InAl3GaPAs4 (Cm)

This crystal was built from InAl4PAs4 (Cm; itself made from AlAs by substitution) by replacing 25% of the Al by Ga in an ordered pattern.

Method
We optimised the atoms and lattice with plane-wave HSE06, keeping the symmetry. For comparison we relaxed it with r2SCAN, the machine-learned potential PET-OMAD-S and the hybrid PBEsol0.

Computing times, on virtual CPUs of a shared Intel Xeon server
Method | k-points | One run
HSE06 | 3×3×3 | 5 min on 1 CPU
r2SCAN | 7×7×7 | 7.3 min on 4 CPUs
PBEsol0 | 4×4×4 | 4.7 min on 6 CPUs
PET-OMAD-S | n/a | under 1 s on 1 CPU
One run is the wall time to compute the 10-atom cell from scratch, at fixed geometry with those k-points, plus any analysis of its bands, orbitals and charges, which differs between methods. Semilocal runs correct the energies, forces and stresses of HSE06 and PBEsol0 for a coarse k-mesh, and a single run's time leaves them out.

The formation energy's elemental references include orthorhombic P. PBEsol0 is a global hybrid on PBEsol. The HSE06 k-mesh is coarse, which can put its gap about 0.1 eV off.

Structure
The crystal is monoclinic (Cm). Its primitive cell in POSCAR format:
InAl3GaPAs4
1.0
0 -4.0454 0
-6.7096 2.0227 0.0067
-1.8213 2.0227 -8.6239
Ga Al P As In
1 3 1 4 1
Direct
0.0041 0.0042 0.004
0.6023 0.8053 0.3994
0.8048 0.4018 0.2079
0.391 0.1861 0.5959
0.1957 0.8584 0.5331
0.6043 0.0569 0.1518
0.8092 0.6541 0.9644
0.4042 0.4523 0.3562
0.9868 0.2282 0.7453
0.1974 0.6027 0.792

In has 3 As at 2.60 to 2.63 and 1 P at 2.56 Å; Ga has 4 As at 2.44 to 2.47 Å.

Stability
At 0 K, HSE06 finds no imaginary vibration at the zone centre.

Properties
Property | HSE06 | r2SCAN | PET-OMAD-S | PBEsol0
Band gap (eV) | 2.02 | 1.69 | n/a | 2.53
Formation energy (eV/atom) | −0.544 | −0.555 | −0.372 | n/a
Volume per atom (Å³) | 23.41 | 23.36 | 23.29 | 22.86
Bulk modulus (GPa) | n/a | n/a | 66 | n/a
Harmonic-mean hole mass (m_e) | n/a | 0.25 | n/a | n/a